CdHgSTe (P2)

The starting structure is that of HgTe (P3_221), with half of the Te replaced by S and half of the Hg replaced by Cd in one ordered arrangement.

VASP relaxed the cell in PBE, with PBE PAW potentials (S, Cd, Te, Hg), a 450 eV cutoff, Gaussian smearing of 0.02 eV. That geometry also served for the hybrid HSE06@PBE (GPAW). A copy was also relaxed with the machine-learned potential PET-OMat-S.

Computing times, on virtual CPUs of a shared server
Method | k-points | One run
PBE (VASP) | 4×6×3 | not given
r2SCAN (VASP) | 4×6×3 | not given
HSE06@PBE (GPAW) | 2×4×2 | 4.6 min on 4 CPUs
PET-OMat-S | n/a | under 1 s on 1 CPU
One run is the wall time to compute the 12-atom cell from scratch, at fixed geometry with those k-points, plus any analysis of its bands, orbitals and charges, which differs between methods.

Spin-orbit coupling is left out of the properties listed below, though the crystal holds Hg and Te. The formation energy's elemental references include the S8 molecule.

The crystal is monoclinic (P2). Its primitive cell in fractional coordinates:
a, b, c = 7.792, 4.343, 10.026 Å; α, β, γ = 90°, 88.27°, 90°
S 0.2668 0.2325 0.678
S 0.7332 0.2325 0.322
S 0.5 0.9472 0
Cd 0.3077 0.7236 0.8155
Cd 0.5 0.1501 0.5
Cd 0.6923 0.7236 0.1845
Te 0.2812 0.7142 0.3372
Te 0 0.5361 0
Te 0.7188 0.7142 0.6628
Hg 0 0.6998 0.5
Hg 0.2194 0.163 0.142
Hg 0.7806 0.163 0.858

Band gap (eV): PBE gives 0.43, HSE06@PBE gives 0.86
Formation energy (eV/atom): PBE gives −0.248, PET-OMat-S gives −0.260
Volume per atom (Å³): PBE gives 28.26, PET-OMat-S gives 28.30
Bulk modulus (GPa): PET-OMat-S gives 28

In PBE the gap is direct; the valence edge is mainly Te p. The force field Stillinger-Weber has no result, as it relaxes the crystal to another structure.

At 0 K, PET-OMat-S finds no imaginary vibration in a supercell of 24 atoms.